Relaxed structures: SiGe

One point defect at a time was put into SiGe: Si vacancy (site 1 of 2); Ge vacancy (next to 2 Ge and 2 Si). The perfect cell has 64 atoms. Its lattice was held, and the atoms relaxed.

SiGe (P-4m2), relaxed in r2SCAN+rVV10:
{"group": "P-4m2", "cell": {"a": 3.918, "c": 11.049}, "sites": [["Ge", "1b", 0.5, 0.5, 0], ["Ge", "1c", 0.5, 0.5, 0.5], ["Ge", "2g", 0, 0.5, 0.3701], ["Si", "2e", 0, 0, 0.2453], ["Si", "2g", 0, 0.5, 0.8746]]}

A neutral Si vacancy (site 1 of 2) in SiGe (P-4m2), 64-atom cell, relaxed in r2SCAN:
{"group": "Fmm2", "cell": {"a": 15.711, "b": 15.711, "c": 22.154}, "sites": [["Ge", "8c", 0, 0.113, 0.1747], ["Ge", "8c", 0, 0.1261, 0.6855], ["Ge", "8d", 0.1247, 0, 0.8152], ["Ge", "8d", 0.1248, 0, 0.3139], ["Ge", "16e", 0.1211, 0.1232, 0.2468], ["Ge", "16e", 0.1237, 0.1224, 0.0029], ["Ge", "16e", 0.1239, 0.2483, 0.3144], ["Ge", "16e", 0.1251, 0.1256, 0.7504], ["Ge", "16e", 0.1254, 0.125, 0.4999], ["Ge", "16e", 0.25, 0.1252, 0.1855], ["Si", "4a", 0, 0, 0.3769], ["Si", "4a", 0, 0, 0.6227], ["Si", "4a", 0, 0, 0.8781], ["Si", "8b", 0.25, 0.25, 0.1228], ["Si", "8b", 0.25, 0.25, 0.3774], ["Si", "8c", 0, 0.1245, 0.9387], ["Si", "8c", 0, 0.1246, 0.4374], ["Si", "8c", 0, 0.2484, 0.1222], ["Si", "8c", 0, 0.25, 0.378], ["Si", "8d", 0.1212, 0, 0.07], ["Si", "8d", 0.125, 0, 0.5626], ["Si", "8d", 0.2493, 0, 0.6235], ["Si", "8d", 0.2499, 0, 0.8772], ["Si", "16e", 0.1251, 0.2498, 0.5627], ["Si", "16e", 0.2488, 0.1242, 0.9379]]}

A neutral Si vacancy (site 1 of 2) in SiGe (P-4m2), 64-atom cell, relaxed in PBEsol:
{"group": "Fmm2", "cell": {"a": 15.702, "b": 15.702, "c": 22.111}, "sites": [["Ge", "8c", 0, 0.1035, 0.1706], ["Ge", "8c", 0, 0.1273, 0.6854], ["Ge", "8d", 0.1246, 0, 0.8152], ["Ge", "8d", 0.1247, 0, 0.3137], ["Ge", "16e", 0.1192, 0.1228, 0.2459], ["Ge", "16e", 0.1233, 0.1215, 0.0034], ["Ge", "16e", 0.1238, 0.2476, 0.3144], ["Ge", "16e", 0.1253, 0.1258, 0.7505], ["Ge", "16e", 0.1254, 0.1251, 0.5001], ["Ge", "16e", 0.2493, 0.125, 0.1854], ["Si", "4a", 0, 0, 0.377], ["Si", "4a", 0, 0, 0.6228], ["Si", "4a", 0, 0, 0.8782], ["Si", "8b", 0.25, 0.25, 0.1227], ["Si", "8b", 0.25, 0.25, 0.3777], ["Si", "8c", 0, 0.1245, 0.9388], ["Si", "8c", 0, 0.1245, 0.4376], ["Si", "8c", 0, 0.2456, 0.1227], ["Si", "8c", 0, 0.25, 0.3782], ["Si", "8d", 0.1157, 0, 0.0722], ["Si", "8d", 0.1256, 0, 0.5628], ["Si", "8d", 0.2488, 0, 0.123], ["Si", "8d", 0.2499, 0, 0.8773], ["Si", "16e", 0.1248, 0.2498, 0.0629], ["Si", "16e", 0.2484, 0.1239, 0.9383]]}

A neutral Ge vacancy (next to 2 Ge and 2 Si) in SiGe (P-4m2), 64-atom cell, spin-polarized, relaxed in r2SCAN:
{"group": "Fmm2", "cell": {"a": 15.711, "b": 15.711, "c": 22.154}, "sites": [["Ge", "4a", 0, 0, 0.5605], ["Ge", "8b", 0.25, 0.25, 0.0604], ["Ge", "8c", 0, 0.2477, 0.0607], ["Ge", "8d", 0.1016, 0, 0.1175], ["Ge", "8d", 0.1247, 0, 0.3754], ["Ge", "8d", 0.1252, 0, 0.875], ["Ge", "8d", 0.1282, 0, 0.625], ["Ge", "8d", 0.2419, 0, 0.0615], ["Ge", "16e", 0.1229, 0.1214, 0.1883], ["Ge", "16e", 0.1247, 0.2495, 0.8755], ["Ge", "16e", 0.125, 0.2491, 0.1257], ["Ge", "16e", 0.1255, 0.125, 0.69], ["Si", "4a", 0, 0, 0.3124], ["Si", "4a", 0, 0, 0.8124], ["Si", "8b", 0.25, 0.25, 0.3118], ["Si", "8c", 0, 0.1217, 0.9991], ["Si", "8c", 0, 0.1248, 0.7524], ["Si", "8c", 0, 0.1255, 0.2527], ["Si", "8c", 0, 0.1257, 0.4977], ["Si", "8c", 0, 0.2495, 0.8127], ["Si", "8d", 0.2495, 0, 0.3123], ["Si", "16e", 0.1244, 0.1236, 0.9388], ["Si", "16e", 0.1254, 0.1251, 0.4383], ["Si", "16e", 0.2486, 0.1241, 0.2516], ["Si", "16e", 0.2495, 0.1244, 0.9984]]}

A neutral Ge vacancy (next to 2 Ge and 2 Si) in SiGe (P-4m2), 64-atom cell, spin-polarized, relaxed in PBEsol:
{"group": "Fmm2", "cell": {"a": 15.702, "b": 15.702, "c": 22.111}, "sites": [["Ge", "4a", 0, 0, 0.5601], ["Ge", "8b", 0.25, 0.25, 0.0602], ["Ge", "8c", 0, 0.2446, 0.0596], ["Ge", "8d", 0.0961, 0, 0.1142], ["Ge", "8d", 0.1246, 0, 0.3753], ["Ge", "8d", 0.1253, 0, 0.8753], ["Ge", "8d", 0.1286, 0, 0.625], ["Ge", "8d", 0.2408, 0, 0.0613], ["Ge", "16e", 0.1227, 0.1202, 0.1874], ["Ge", "16e", 0.1244, 0.2488, 0.876], ["Ge", "16e", 0.1245, 0.2487, 0.1254], ["Ge", "16e", 0.1255, 0.1252, 0.6901], ["Si", "4a", 0, 0, 0.3122], ["Si", "4a", 0, 0, 0.8127], ["Si", "8b", 0.25, 0.25, 0.3122], ["Si", "8c", 0, 0.1114, 0.0033], ["Si", "8c", 0, 0.1247, 0.7526], ["Si", "8c", 0, 0.1254, 0.2524], ["Si", "8c", 0, 0.1267, 0.4976], ["Si", "8c", 0, 0.2496, 0.8127], ["Si", "8d", 0.2497, 0, 0.3123], ["Si", "16e", 0.1227, 0.1229, 0.9399], ["Si", "16e", 0.1255, 0.1252, 0.4383], ["Si", "16e", 0.2482, 0.1241, 0.2516], ["Si", "16e", 0.249, 0.1243, 0.9981]]}

A neutral Ge vacancy (next to 2 Ge and 2 Si) in SiGe (P-4m2), 64-atom cell, spin-polarized, relaxed in r2SCAN+rVV10:
{"group": "Fmm2", "cell": {"a": 15.674, "b": 15.674, "c": 22.098}, "sites": [["Ge", "4a", 0, 0, 0.5605], ["Ge", "8b", 0.25, 0.25, 0.0605], ["Ge", "8c", 0, 0.2471, 0.0607], ["Ge", "8d", 0.1007, 0, 0.1164], ["Ge", "8d", 0.1247, 0, 0.3754], ["Ge", "8d", 0.1253, 0, 0.8751], ["Ge", "8d", 0.1282, 0, 0.625], ["Ge", "8d", 0.2419, 0, 0.0616], ["Ge", "16e", 0.1228, 0.121, 0.1879], ["Ge", "16e", 0.1246, 0.2493, 0.8756], ["Ge", "16e", 0.125, 0.2491, 0.1256], ["Ge", "16e", 0.1255, 0.1251, 0.69], ["Si", "4a", 0, 0, 0.3124], ["Si", "4a", 0, 0, 0.8125], ["Si", "8b", 0.25, 0.25, 0.3118], ["Si", "8c", 0, 0.1192, 0.0004], ["Si", "8c", 0, 0.1248, 0.7524], ["Si", "8c", 0, 0.1254, 0.2525], ["Si", "8c", 0, 0.126, 0.4978], ["Si", "8c", 0, 0.2495, 0.8127], ["Si", "8d", 0.2495, 0, 0.3123], ["Si", "16e", 0.124, 0.1234, 0.9392], ["Si", "16e", 0.1254, 0.1252, 0.4383], ["Si", "16e", 0.2484, 0.1241, 0.2515], ["Si", "16e", 0.2495, 0.1244, 0.9984]]}
